Relaxed structures: Nb

In pure Nb, a fraction x of the Nb atoms was replaced by Ta. Every composition used one cell of 4 atoms, and the atoms and the lattice relaxed.

TaNb3 (Fm-3m), relaxed in PBE (VASP):
{"group": "Fm-3m", "cell": {"a": 6.62}, "sites": [["Nb", "4b", 0, 0, 0.5], ["Nb", "8c", 0.25, 0.25, 0.25], ["Ta", "4a", 0, 0, 0]]}

TaNb3 (Fm-3m), relaxed in r2SCAN (VASP):
{"group": "Fm-3m", "cell": {"a": 6.634}, "sites": [["Nb", "4b", 0, 0, 0.5], ["Nb", "8c", 0.25, 0.25, 0.25], ["Ta", "4a", 0, 0, 0]]}

TaNb3 (Fm-3m), relaxed in optB88-vdW (CP2K):
{"group": "Fm-3m", "cell": {"a": 6.612}, "sites": [["Nb", "4b", 0, 0, 0.5], ["Nb", "8c", 0.25, 0.25, 0.25], ["Ta", "4a", 0, 0, 0]]}

TaNb (Pm-3m), relaxed in r2SCAN (VASP):
{"group": "Pm-3m", "cell": {"a": 3.314}, "sites": [["Nb", "1b", 0.5, 0.5, 0.5], ["Ta", "1a", 0, 0, 0]]}

TaNb (Pm-3m), relaxed in optB88-vdW (CP2K):
{"group": "Pm-3m", "cell": {"a": 3.308}, "sites": [["Nb", "1b", 0.5, 0.5, 0.5], ["Ta", "1a", 0, 0, 0]]}

Ta3Nb (Fm-3m), relaxed in PBE (VASP):
{"group": "Fm-3m", "cell": {"a": 6.632}, "sites": [["Nb", "4a", 0, 0, 0], ["Ta", "4b", 0, 0, 0.5], ["Ta", "8c", 0.25, 0.25, 0.25]]}

Ta3Nb (Fm-3m), relaxed in optB88-vdW (CP2K):
{"group": "Fm-3m", "cell": {"a": 6.618}, "sites": [["Nb", "4a", 0, 0, 0], ["Ta", "4b", 0, 0, 0.5], ["Ta", "8c", 0.25, 0.25, 0.25]]}
